Relaxed structures: CrTe

In CrTe, every Cr atom was replaced by Mn, Fe or Ni. Each began in the structure of CrTe, and the atoms and the lattice relaxed within its symmetry.

NiTe (P63/mmc), relaxed in PBE (VASP):
{"group": "P6_3/mmc", "cell": {"a": 4.03, "c": 5.29}, "sites": [["Ni", "2a", 0, 0, 0], ["Te", "2d", "1/3", "2/3", 0.75]]}

MnTe (P63/mmc), held on the lattice of CrTe, spin-polarized, relaxed in PBE (VASP):
{"group": "P6_3/mmc", "cell": {"a": 4.128, "c": 6.28}, "sites": [["Mn", "2a", 0, 0, 0], ["Te", "2d", "1/3", "2/3", 0.75]]}
